Relaxed structures: C22H12S2

Shear strain was applied to C22H12S2 between [010] and [100]. The strain is the decrease of the right angle between them, in hundredths of a radian. Only the atoms relaxed in the strained cells.

C22H12S2 (P21), relaxed in rVV10 (our DFT code):
{"group": "P2_1", "cell": {"a": 6.125, "b": 7.479, "c": 16.115, "beta": 92.16}, "sites": [["C", "2a", 0.0167, 0.7714, 0.278], ["C", "2a", 0.031, 0.1903, 0.5518], ["C", "2a", 0.0392, 0.8089, 0.1927], ["C", "2a", 0.105, 0.3135, 0.1921], ["C", "2a", 0.1271, 0.2636, 0.8648], ["C", "2a", 0.1366, 0.2868, 0.1086], ["C", "2a", 0.1402, 0.2792, 0.9536], ["C", "2a", 0.1597, 0.7779, 0.4214], ["C", "2a", 0.1798, 0.186, 0.6944], ["C", "2a", 0.1832, 0.8169, 0.3386], ["C", "2a", 0.197, 0.1462, 0.6085], ["C", "2a", 0.2524, 0.2962, 0.3374], ["C", "2a", 0.2726, 0.2646, 0.2509], ["C", "2a", 0.3246, 0.1828, 0.836], ["C", "2a", 0.3333, 0.2163, 0.9903], ["C", "2a", 0.3377, 0.2138, 0.0792], ["C", "2a", 0.3505, 0.1441, 0.7531], ["C", "2a", 0.3638, 0.6335, 0.7171], ["C", "2a", 0.3898, 0.6645, 0.6336], ["C", "2a", 0.4175, 0.2482, 0.3938], ["C", "2a", 0.4712, 0.1834, 0.2226], ["C", "2a", 0.4997, 0.1591, 0.1366], ["H", "2a", 0.0451, 0.8736, 0.7865], ["H", "2a", 0.0468, 0.1578, 0.4864], ["H", "2a", 0.1042, 0.3604, 0.3584], ["H", "2a", 0.1881, 0.8729, 0.1723], ["H", "2a", 0.2153, 0.5708, 0.7383], ["H", "2a", 0.2622, 0.6238, 0.5886], ["H", "2a", 0.288, 0.8153, 0.4668], ["H", "2a", 0.3302, 0.8836, 0.3182], ["H", "2a", 0.3445, 0.0794, 0.5885], ["H", "2a", 0.3484, 0.6013, 0.8844], ["H", "2a", 0.3991, 0.274, 0.4597], ["H", "2a", 0.4988, 0.0806, 0.732], ["S", "2a", 0.0497, 0.8419, 0.9734], ["S", "2a", 0.4833, 0.6393, 0.0821]]}

C22H12S2 (P21), +3% shear strain between [010] and [100], relaxed in rVV10 (VASP) (doubtful):
72
Lattice="0.0911 6.1036 -0.005 7.4164 0.1118 -0.0001 -0.009 -0.5906 -16.0686" pbc="T T T"
C 5.316 3.517 -15.994
C 2.024 0.342 -15.562
S 6.212 -0.242 -15.388
S 1.055 2.701 -14.986
C 5.313 3.526 -14.562
C 1.923 0.325 -14.13
C 5.88 4.765 -14.083
H 4.449 1.631 -13.989
C 1.357 1.573 -13.67
C 4.898 2.564 -13.645
H 2.786 4.504 -13.528
C 2.334 5.443 -13.204
C 6.08 4.998 -12.735
H 6.447 -0.181 -12.378
C 1.086 1.799 -12.333
C 5.081 2.779 -12.258
H 0.645 2.736 -11.998
C 5.695 4.006 -11.795
C 2.07 5.649 -11.827
H 4.213 0.889 -11.642
C 1.376 0.786 -11.383
C 4.686 1.805 -11.294
H 2.857 3.734 -11.17
C 2.391 4.663 -10.847
C 5.916 4.178 -10.398
H 6.406 5.092 -10.056
C 1.098 0.964 -9.997
C 4.897 2.014 -9.946
H 0.628 1.896 -9.678
C 5.531 3.205 -9.497
C 2.123 4.878 -9.511
H 4.575 1.265 -9.225
C 1.414 -0.019 -9.08
H 2.397 4.119 -8.779
H 5.714 3.349 -8.433
H 5.098 5.52 -8.052
H 1.191 0.132 -8.024
H 2.115 2.235 -7.64
H 6.184 1.489 -7.281
C 5.309 5.662 -6.993
H 1.03 4.362 -6.869
C 5.872 0.742 -6.552
C 1.92 2.391 -6.579
H 4.435 3.78 -6.409
C 1.318 3.603 -6.143
C 4.938 4.692 -6.082
H 2.717 0.477 -6.001
C 2.256 1.409 -5.668
C 6.121 0.948 -5.211
H 6.617 1.86 -4.878
C 1.091 3.823 -4.8
C 5.198 4.859 -4.692
H 0.647 4.758 -4.463
C 2.015 1.592 -4.275
C 5.745 -0.024 -4.237
H 4.381 2.937 -4.094
C 1.435 2.84 -3.825
C 4.855 3.856 -3.749
H 2.861 5.75 -3.672
C 2.342 0.589 -3.326
C 5.997 0.169 -2.857
H 6.478 1.089 -2.523
C 1.237 3.067 -2.442
C 5.116 4.068 -2.408
H 0.818 4.017 -2.109
C 2.128 0.834 -1.984
C 5.724 5.293 -1.939
C 1.602 2.094 -1.515
S 4.758 2.949 -1.097
S 2.578 5.828 -0.672
C 5.816 5.267 -0.507
C 1.588 2.106 -0.083

C22H12S2 (P21), +3% shear strain between [010] and [100], relaxed in r2SCAN+D3(BJ) (our DFT code):
72
Lattice="0.0918 6.1509 0.0049 7.4715 0.1126 0.0001 -0.0091 -0.6213 -16.0399" pbc="T T T"
C 5.351 3.526 -15.957
C 2.033 0.326 -15.536
S 6.262 -0.303 -15.365
S 1.054 2.665 -14.964
C 5.355 3.534 -14.533
C 1.93 0.309 -14.112
C 5.926 4.764 -14.059
H 4.495 1.652 -13.96
C 1.363 1.549 -13.656
C 4.943 2.58 -13.621
H 2.794 4.549 -13.503
C 2.345 5.482 -13.182
C 6.122 5 -12.72
H 6.487 -0.232 -12.376
C 1.099 1.776 -12.327
C 5.122 2.798 -12.243
H 0.658 2.708 -11.995
C 5.733 4.018 -11.786
C 2.087 5.691 -11.814
H 4.257 0.92 -11.628
C 1.395 0.772 -11.384
C 4.728 1.832 -11.283
H 2.876 3.79 -11.162
C 2.41 4.713 -10.841
C 5.948 4.193 -10.397
H 6.435 5.103 -10.06
C 1.123 0.951 -10.006
C 4.936 2.045 -9.945
H 0.655 1.878 -9.691
C 5.564 3.23 -9.501
C 2.146 4.928 -9.514
H 4.615 1.301 -9.226
C 1.439 -0.024 -9.096
H 2.417 4.175 -8.785
H 5.744 3.377 -8.444
H 1.218 0.127 -8.046
H 5.146 5.539 -7.993
H 2.112 2.229 -7.589
H 6.221 1.45 -7.239
C 5.355 5.682 -6.94
H 1.039 4.345 -6.826
C 5.913 0.708 -6.512
C 1.921 2.387 -6.535
H 4.489 3.811 -6.358
C 1.325 3.592 -6.102
H 2.715 0.487 -5.957
C 4.987 4.719 -6.036
C 2.257 1.414 -5.63
C 6.16 0.916 -5.181
H 6.654 1.822 -4.85
C 1.103 3.815 -4.769
C 5.244 4.888 -4.654
H 0.66 4.744 -4.435
C 5.784 -0.049 -4.213
C 2.025 1.601 -4.245
H 4.423 2.98 -4.058
C 1.447 2.84 -3.8
C 4.895 3.894 -3.717
H 2.877 5.821 -3.636
C 2.358 0.607 -3.304
C 6.033 0.146 -2.841
H 6.511 1.062 -2.511
C 1.253 3.069 -2.426
C 5.151 4.109 -2.384
H 0.836 4.013 -2.097
C 2.148 0.852 -1.969
C 5.757 5.327 -1.918
C 1.617 2.103 -1.505
S 4.786 3.002 -1.081
S 2.604 5.905 -0.656
C 5.853 5.299 -0.494
C 1.596 2.113 -0.08

C22H12S2 (P21), +4.5% shear strain between [010] and [100], relaxed in rVV10 (our DFT code) (doubtful):
72
Lattice="0.1378 6.1269 -0.0002 7.4794 0.1683 0 -0.0136 -0.6057 -16.0981" pbc="T T T"
C 5.378 3.558 -15.999
C 2.025 0.349 -15.608
S 6.259 -0.233 -15.398
S 1.083 2.721 -15.035
C 5.382 3.565 -14.567
C 1.929 0.334 -14.177
C 5.961 4.797 -14.086
H 4.5 1.676 -13.997
C 1.376 1.587 -13.716
C 4.958 2.605 -13.652
H 2.821 4.53 -13.569
C 2.38 5.474 -13.245
C 6.159 5.026 -12.738
H 6.487 -0.18 -12.385
C 1.11 1.818 -12.381
C 5.138 2.817 -12.265
H 0.678 2.761 -12.047
C 2.12 5.684 -11.869
C 5.762 4.038 -11.801
H 4.251 0.932 -11.652
C 1.392 0.804 -11.431
C 4.732 1.846 -11.303
H 2.888 3.764 -11.211
C 2.429 4.698 -10.888
C 5.977 4.209 -10.403
H 6.473 5.119 -10.059
C 1.113 0.985 -10.046
C 4.94 2.054 -9.955
H 0.651 1.922 -9.727
C 2.161 4.914 -9.554
C 5.58 3.24 -9.503
H 4.61 1.307 -9.233
C 1.416 -0.001 -9.128
H 2.423 4.152 -8.821
H 5.759 3.383 -8.438
H 1.192 0.153 -8.073
H 5.214 5.574 -8.031
H 2.166 2.25 -7.657
H 6.264 1.509 -7.26
C 5.421 5.713 -6.97
H 1.104 4.39 -6.891
C 1.971 2.411 -6.597
C 5.945 0.764 -6.531
H 4.529 3.839 -6.39
C 1.381 3.628 -6.163
C 5.038 4.747 -6.061
H 2.748 0.49 -6.015
C 2.295 1.426 -5.685
C 6.188 0.97 -5.189
H 6.691 1.878 -4.853
C 1.153 3.851 -4.822
C 5.294 4.914 -4.67
H 0.716 4.791 -4.488
C 2.055 1.614 -4.294
C 5.8 0.001 -4.216
H 4.454 2.999 -4.075
C 1.484 2.866 -3.846
C 4.934 3.915 -3.729
H 2.926 5.788 -3.682
C 2.368 0.609 -3.344
C 6.044 0.194 -2.836
H 6.53 1.112 -2.5
C 1.283 3.095 -2.464
C 5.19 4.128 -2.387
H 0.871 4.049 -2.133
C 2.152 0.855 -2.002
C 5.806 5.347 -1.914
C 1.633 2.118 -1.536
S 4.814 3.007 -1.077
S 2.631 5.865 -0.683
C 5.891 5.317 -0.483
C 1.609 2.13 -0.103

C22H12S2 (P21), +4.5% shear strain between [010] and [100], relaxed in r2SCAN+D3(BJ) (VASP):
72
Lattice="0.1369 6.1211 0.0015 7.4272 0.1681 0 -0.0135 -0.6095 -16.0235" pbc="T T T"
C 1.622 1.472 -15.824
S 6.239 -0.203 -15.634
C 2.057 0.299 -15.24
C 5.36 3.618 -14.799
S 1.091 2.639 -14.667
C 5.923 4.855 -14.329
H 4.485 1.743 -14.22
C 4.93 2.674 -13.882
C 1.941 0.278 -13.817
C 1.378 1.521 -13.36
H 2.833 4.479 -13.216
C 6.117 5.097 -12.989
C 2.386 5.414 -12.893
H 6.447 -0.107 -12.645
C 5.11 2.898 -12.504
C 5.728 4.117 -12.051
C 1.103 1.743 -12.031
H 4.238 1.023 -11.883
H 0.662 2.675 -11.695
C 4.724 1.931 -11.54
C 2.118 5.618 -11.526
C 1.388 0.732 -11.09
H 2.89 3.708 -10.885
C 5.963 4.29 -10.664
C 2.427 4.631 -10.556
H 6.452 5.2 -10.328
C 4.963 2.134 -10.205
C 5.596 3.319 -9.766
C 1.11 0.905 -9.711
H 4.65 1.387 -9.484
H 0.653 1.836 -9.391
C 2.153 4.837 -9.23
C 1.411 -0.081 -8.804
H 5.791 3.467 -8.709
H 2.413 4.076 -8.502
H 5.058 5.654 -8.264
H 1.187 0.069 -7.753
H 6.13 1.578 -7.512
H 2.138 2.169 -7.314
C 5.293 5.787 -7.214
C 5.827 0.833 -6.784
H 4.429 3.913 -6.632
H 1.06 4.293 -6.555
C 1.937 2.329 -6.26
C 4.94 4.816 -6.31
C 1.341 3.537 -5.83
H 2.715 0.421 -5.683
C 6.109 1.023 -5.456
C 2.259 1.35 -5.354
H 6.625 1.919 -5.126
C 5.225 4.97 -4.931
C 5.74 0.053 -4.489
C 1.106 3.755 -4.497
H 4.395 3.064 -4.337
H 0.663 4.685 -4.161
C 2.017 1.535 -3.969
C 4.886 3.97 -3.996
C 1.445 2.779 -3.526
H 2.905 5.722 -3.359
C 6.014 0.238 -3.121
C 2.344 0.541 -3.023
H 6.507 1.148 -2.793
C 5.169 4.171 -2.665
C 1.259 3.017 -2.151
C 5.792 5.384 -2.202
H 0.854 3.968 -1.822
C 2.141 0.794 -1.688
S 4.809 3.068 -1.363
C 1.629 2.056 -1.226
C 5.905 5.349 -0.778
S 2.642 5.828 -0.376
C 5.407 4.198 -0.2
